Relaxed structures: Cr4Fe2AlGa

Biaxial strain was applied to Cr4Fe2AlGa in the (010) plane. Positive strain is tensile. Indices refer to the conventional cell of the ordered crystal (Pmmn). The atoms and the rest of the lattice relaxed, so that the only stress is the imposed one.

Cr4Fe2AlGa (Pmmn), relaxed in r2SCAN (VASP):
{"group": "Pmmn", "origin": 2, "cell": {"a": 2.857, "b": 3.892, "c": 16.349}, "sites": [["Al", "2b", 0.25, 0.75, 0.8749], ["Cr", "2a", 0.25, 0.25, 0.2542], ["Cr", "2a", 0.25, 0.25, 0.496], ["Cr", "2a", 0.25, 0.25, 0.7543], ["Cr", "2a", 0.25, 0.25, 0.9955], ["Fe", "2b", 0.25, 0.75, 0.125], ["Fe", "2b", 0.25, 0.75, 0.625], ["Ga", "2b", 0.25, 0.75, 0.375]]}

Cr4Fe2AlGa (Pmmn), relaxed in PBEsol (VASP):
{"group": "Pmmn", "origin": 2, "cell": {"a": 2.857, "b": 3.876, "c": 16.299}, "sites": [["Al", "2b", 0.25, 0.75, 0.8749], ["Cr", "2a", 0.25, 0.25, 0.2539], ["Cr", "2a", 0.25, 0.25, 0.4965], ["Cr", "2a", 0.25, 0.25, 0.7538], ["Cr", "2a", 0.25, 0.25, 0.9959], ["Fe", "2b", 0.25, 0.75, 0.125], ["Fe", "2b", 0.25, 0.75, 0.625], ["Ga", "2b", 0.25, 0.75, 0.375]]}

Cr4Fe2AlGa (Pmmn), -1% biaxial strain in the (010) plane, relaxed in r2SCAN (VASP):
{"group": "Pmmn", "origin": 2, "cell": {"a": 2.828, "b": 3.917, "c": 16.185}, "sites": [["Al", "2b", 0.25, 0.75, 0.8749], ["Cr", "2a", 0.25, 0.25, 0.2543], ["Cr", "2a", 0.25, 0.25, 0.4959], ["Cr", "2a", 0.25, 0.25, 0.7544], ["Cr", "2a", 0.25, 0.25, 0.9954], ["Fe", "2b", 0.25, 0.75, 0.1249], ["Fe", "2b", 0.25, 0.75, 0.625], ["Ga", "2b", 0.25, 0.75, 0.375]]}

Cr4Fe2AlGa (Pmmn), -1% biaxial strain in the (010) plane, relaxed in PBEsol (VASP):
{"group": "Pmmn", "origin": 2, "cell": {"a": 2.828, "b": 3.903, "c": 16.136}, "sites": [["Al", "2b", 0.25, 0.75, 0.8749], ["Cr", "2a", 0.25, 0.25, 0.254], ["Cr", "2a", 0.25, 0.25, 0.4964], ["Cr", "2a", 0.25, 0.25, 0.7539], ["Cr", "2a", 0.25, 0.25, 0.9958], ["Fe", "2b", 0.25, 0.75, 0.125], ["Fe", "2b", 0.25, 0.75, 0.625], ["Ga", "2b", 0.25, 0.75, 0.375]]}

Cr4Fe2AlGa (Pmmn), -2% biaxial strain in the (010) plane, relaxed in r2SCAN (VASP):
{"group": "Pmmn", "origin": 2, "cell": {"a": 2.8, "b": 3.943, "c": 16.022}, "sites": [["Al", "2b", 0.25, 0.75, 0.8749], ["Cr", "2a", 0.25, 0.25, 0.2544], ["Cr", "2a", 0.25, 0.25, 0.4958], ["Cr", "2a", 0.25, 0.25, 0.7545], ["Cr", "2a", 0.25, 0.25, 0.9954], ["Fe", "2b", 0.25, 0.75, 0.1249], ["Fe", "2b", 0.25, 0.75, 0.6251], ["Ga", "2b", 0.25, 0.75, 0.375]]}

Cr4Fe2AlGa (Pmmn), -2% biaxial strain in the (010) plane, relaxed in PBEsol (VASP):
{"group": "Pmmn", "origin": 2, "cell": {"a": 2.8, "b": 3.929, "c": 15.973}, "sites": [["Al", "2b", 0.25, 0.75, 0.875], ["Cr", "2a", 0.25, 0.25, 0.254], ["Cr", "2a", 0.25, 0.25, 0.4962], ["Cr", "2a", 0.25, 0.25, 0.7541], ["Cr", "2a", 0.25, 0.25, 0.9957], ["Fe", "2b", 0.25, 0.75, 0.1249], ["Fe", "2b", 0.25, 0.75, 0.625], ["Ga", "2b", 0.25, 0.75, 0.375]]}

Cr4Fe2AlGa (Pmmn), -3% biaxial strain in the (010) plane, relaxed in r2SCAN (VASP):
{"group": "Pmmn", "origin": 2, "cell": {"a": 2.771, "b": 3.97, "c": 15.858}, "sites": [["Al", "2b", 0.25, 0.75, 0.875], ["Cr", "2a", 0.25, 0.25, 0.2544], ["Cr", "2a", 0.25, 0.25, 0.4957], ["Cr", "2a", 0.25, 0.25, 0.7546], ["Cr", "2a", 0.25, 0.25, 0.9953], ["Fe", "2b", 0.25, 0.75, 0.1249], ["Fe", "2b", 0.25, 0.75, 0.6251], ["Ga", "2b", 0.25, 0.75, 0.375]]}

Cr4Fe2AlGa (Pmmn), -3% biaxial strain in the (010) plane, relaxed in PBEsol (VASP):
{"group": "Pmmn", "origin": 2, "cell": {"a": 2.771, "b": 3.957, "c": 15.81}, "sites": [["Al", "2b", 0.25, 0.75, 0.875], ["Cr", "2a", 0.25, 0.25, 0.254], ["Cr", "2a", 0.25, 0.25, 0.4961], ["Cr", "2a", 0.25, 0.25, 0.7542], ["Cr", "2a", 0.25, 0.25, 0.9956], ["Fe", "2b", 0.25, 0.75, 0.1249], ["Fe", "2b", 0.25, 0.75, 0.6251], ["Ga", "2b", 0.25, 0.75, 0.3749]]}

Cr4Fe2AlGa (Pmmn), -3% biaxial strain in the (010) plane, other dimensions held, relaxed in r2SCAN (VASP):
{"group": "Pmmn", "origin": 2, "cell": {"a": 2.771, "b": 3.891, "c": 15.858}, "sites": [["Al", "2b", 0.25, 0.75, 0.875], ["Cr", "2a", 0.25, 0.25, 0.2541], ["Cr", "2a", 0.25, 0.25, 0.4959], ["Cr", "2a", 0.25, 0.25, 0.7544], ["Cr", "2a", 0.25, 0.25, 0.9956], ["Fe", "2b", 0.25, 0.75, 0.1249], ["Fe", "2b", 0.25, 0.75, 0.6251], ["Ga", "2b", 0.25, 0.75, 0.375]]}

Cr4Fe2AlGa (Pmmn), -3% biaxial strain in the (010) plane, other dimensions held, relaxed in PBEsol (VASP):
{"group": "Pmmn", "origin": 2, "cell": {"a": 2.771, "b": 3.876, "c": 15.81}, "sites": [["Al", "2b", 0.25, 0.75, 0.875], ["Cr", "2a", 0.25, 0.25, 0.2538], ["Cr", "2a", 0.25, 0.25, 0.4964], ["Cr", "2a", 0.25, 0.25, 0.754], ["Cr", "2a", 0.25, 0.25, 0.9959], ["Fe", "2b", 0.25, 0.75, 0.1249], ["Fe", "2b", 0.25, 0.75, 0.6251], ["Ga", "2b", 0.25, 0.75, 0.3749]]}
